Relaxed structures: Ni12AlSi3

The amount of Pt in Ni12AlSi3 was varied, by putting it in place of one Ni atom (site 3 of 5) in cells of 32 and 16 atoms. In each cell the atoms and the lattice relaxed.

Pt substituting for Ni (site 3 of 5) in Ni12AlSi3 (P4/mmm), 4.17% Pt, relaxed in r2SCAN:
{"group": "I4mm", "cell": {"a": 4.95, "c": 28.024}, "sites": [["Al", "4b", 0, 0.5, 0.4983], ["Ni", "2a", 0, 0, 0.2516], ["Ni", "2a", 0, 0, 0.3735], ["Ni", "2a", 0, 0, 0.4982], ["Ni", "2a", 0, 0, 0.6269], ["Ni", "2a", 0, 0, 0.752], ["Ni", "2a", 0, 0, 0.8733], ["Ni", "2a", 0, 0, 0.9985], ["Ni", "8c", 0.246, 0.246, 0.5621], ["Ni", "8c", 0.2463, 0.2463, 0.691], ["Ni", "8c", 0.2498, 0.2498, 0.3128], ["Ni", "8c", 0.2498, 0.2498, 0.9344], ["Pt", "2a", 0, 0, 0.1269], ["Si", "4b", 0, 0.5, 0.1243], ["Si", "4b", 0, 0.5, 0.2515], ["Si", "4b", 0, 0.5, 0.3749]]}

Pt substituting for Ni (site 3 of 5) in Ni12AlSi3 (P4/mmm), 4.17% Pt, relaxed in PBEsol:
{"group": "I4mm", "cell": {"a": 4.944, "c": 27.984}, "sites": [["Al", "4b", 0, 0.5, 0.4984], ["Ni", "2a", 0, 0, 0.2516], ["Ni", "2a", 0, 0, 0.3735], ["Ni", "2a", 0, 0, 0.4982], ["Ni", "2a", 0, 0, 0.6268], ["Ni", "2a", 0, 0, 0.7519], ["Ni", "2a", 0, 0, 0.8734], ["Ni", "2a", 0, 0, 0.9985], ["Ni", "8c", 0.2461, 0.2461, 0.5622], ["Ni", "8c", 0.2463, 0.2463, 0.6909], ["Ni", "8c", 0.2498, 0.2498, 0.3127], ["Ni", "8c", 0.2499, 0.2499, 0.9344], ["Pt", "2a", 0, 0, 0.1268], ["Si", "4b", 0, 0.5, 0.1243], ["Si", "4b", 0, 0.5, 0.2515], ["Si", "4b", 0, 0.5, 0.3749]]}

Pt substituting for Ni (site 3 of 5) in Ni12AlSi3 (P4/mmm), 4.17% Pt, relaxed in HSE06:
{"group": "I4mm", "cell": {"a": 4.952, "c": 27.933}, "sites": [["Al", "4b", 0, 0.5, 0.4983], ["Ni", "2a", 0, 0, 0.2516], ["Ni", "2a", 0, 0, 0.3734], ["Ni", "2a", 0, 0, 0.4983], ["Ni", "2a", 0, 0, 0.6271], ["Ni", "2a", 0, 0, 0.752], ["Ni", "2a", 0, 0, 0.8731], ["Ni", "2a", 0, 0, 0.9985], ["Ni", "8c", 0.2463, 0.2463, 0.5623], ["Ni", "8c", 0.2465, 0.2465, 0.6912], ["Ni", "8c", 0.2497, 0.2497, 0.3126], ["Ni", "8c", 0.2498, 0.2498, 0.9342], ["Pt", "2a", 0, 0, 0.1271], ["Si", "4b", 0, 0.5, 0.1243], ["Si", "4b", 0, 0.5, 0.2516], ["Si", "4b", 0, 0.5, 0.3748]]}

Pt substituting for Ni (site 3 of 5) in Ni12AlSi3 (P4/mmm), 8.33% Pt, relaxed in r2SCAN:
16
Lattice="3.5179 0 0 0 3.5179 0 0 0 14.1063" pbc="T T T"
Ni 1.759 0 1.683
Ni 0 1.759 1.683
Si 1.759 1.759 3.436
Pt 0 0 3.597
Ni 1.759 0 5.473
Ni 0 1.759 5.473
Si 1.759 1.759 7.133
Ni 0 0 7.157
Ni 1.759 0 8.85
Ni 0 1.759 8.85
Ni 0 0 10.539
Si 1.759 1.759 10.578
Ni 1.759 0 12.235
Ni 0 1.759 12.235
Ni 0 0 14.019
Al 1.759 1.759 14.016

Pt substituting for Ni (site 3 of 5) in Ni12AlSi3 (P4/mmm), 8.33% Pt, relaxed in PBEsol:
16
Lattice="3.5133 0 0 0 3.5133 0 0 0 14.0797" pbc="T T T"
Ni 1.757 0 1.684
Ni 0 1.757 1.684
Si 1.757 1.757 3.439
Pt 0 0 3.587
Ni 1.757 0 5.453
Ni 0 1.757 5.453
Ni 0 0 7.138
Si 1.757 1.757 7.116
Ni 1.757 0 8.831
Ni 0 1.757 8.831
Ni 0 0 10.52
Si 1.757 1.757 10.559
Ni 1.757 0 12.216
Ni 0 1.757 12.216
Ni 0 0 13.996
Al 1.757 1.757 13.994

Pt substituting for Ni (site 3 of 5) in Ni12AlSi3 (P4/mmm), 8.33% Pt, relaxed in HSE06:
16
Lattice="3.5219 0 0 0 3.5219 0 0 0 14.0381" pbc="T T T"
Ni 1.761 0 1.683
Ni 0 1.761 1.683
Si 1.761 1.761 3.392
Pt 0 0 3.59
Ni 1.761 0 5.451
Ni 0 1.761 5.451
Ni 0 0 7.119
Si 1.761 1.761 7.101
Ni 1.761 0 8.803
Ni 0 1.761 8.803
Ni 0 0 10.485
Si 1.761 1.761 10.53
Ni 1.761 0 12.174
Ni 0 1.761 12.174
Al 1.761 1.761 13.947
Ni 0 0 13.958
